Relaxed structures: Mg2LaNi

In Mg2LaNi, every Mg atom was replaced by Li or Cd. Each began in the structure of Mg2LaNi, and the atoms and the lattice relaxed within its symmetry.

Mg2LaNi (Cmcm), relaxed in r2SCAN (VASP):
{"group": "Cmcm", "cell": {"a": 4.291, "b": 10.091, "c": 8.21}, "sites": [["La", "4c", 0, 0.0555, 0.75], ["Mg", "8f", 0, 0.3425, 0.5553], ["Ni", "4c", 0, 0.22, 0.25]]}

Mg2LaNi (Cmcm), relaxed in BEEF-vdW (VASP):
{"group": "Cmcm", "cell": {"a": 4.254, "b": 10.274, "c": 8.337}, "sites": [["La", "4c", 0, 0.0592, 0.75], ["Mg", "8f", 0, 0.3455, 0.5556], ["Ni", "4c", 0, 0.2257, 0.25]]}

Li2LaNi (Cmcm), relaxed in PBEsol (VASP):
{"group": "Cmcm", "cell": {"a": 3.656, "b": 9.689, "c": 8.902}, "sites": [["La", "4c", 0, 0.0597, 0.75], ["Li", "8f", 0, 0.3367, 0.5506], ["Ni", "4c", 0, 0.2359, 0.25]]}

Cd2LaNi (Cmcm), relaxed in PBEsol (VASP):
{"group": "Cmcm", "cell": {"a": 4.27, "b": 9.744, "c": 8.045}, "sites": [["Cd", "8f", 0, 0.3498, 0.551], ["La", "4c", 0, 0.0573, 0.75], ["Ni", "4c", 0, 0.2167, 0.25]]}

Cd2LaNi (Cmcm), relaxed in BEEF-vdW (VASP):
{"group": "Cmcm", "cell": {"a": 4.3, "b": 10.083, "c": 8.406}, "sites": [["Cd", "8f", 0, 0.3515, 0.5517], ["La", "4c", 0, 0.0609, 0.75], ["Ni", "4c", 0, 0.2226, 0.25]]}

Li2LaNi (Cmcm), held on the lattice of Mg2LaNi, relaxed in r2SCAN (VASP):
{"group": "Cmcm", "cell": {"a": 4.292, "b": 10.094, "c": 8.212}, "sites": [["La", "4c", 0, 0.0524, 0.75], ["Li", "8f", 0, 0.3275, 0.5584], ["Ni", "4c", 0, 0.2394, 0.25]]}

Li2LaNi (Cmcm), held on the lattice of Mg2LaNi, relaxed in PBEsol (VASP):
{"group": "Cmcm", "cell": {"a": 4.173, "b": 10.042, "c": 8.248}, "sites": [["La", "4c", 0, 0.0529, 0.75], ["Li", "8f", 0, 0.3298, 0.5581], ["Ni", "4c", 0, 0.2471, 0.25]]}

Li2LaNi (Cmcm), held on the lattice of Mg2LaNi, relaxed in BEEF-vdW (VASP):
{"group": "Cmcm", "cell": {"a": 4.254, "b": 10.275, "c": 8.338}, "sites": [["La", "4c", 0, 0.0507, 0.75], ["Li", "8f", 0, 0.3286, 0.5578], ["Ni", "4c", 0, 0.2422, 0.25]]}
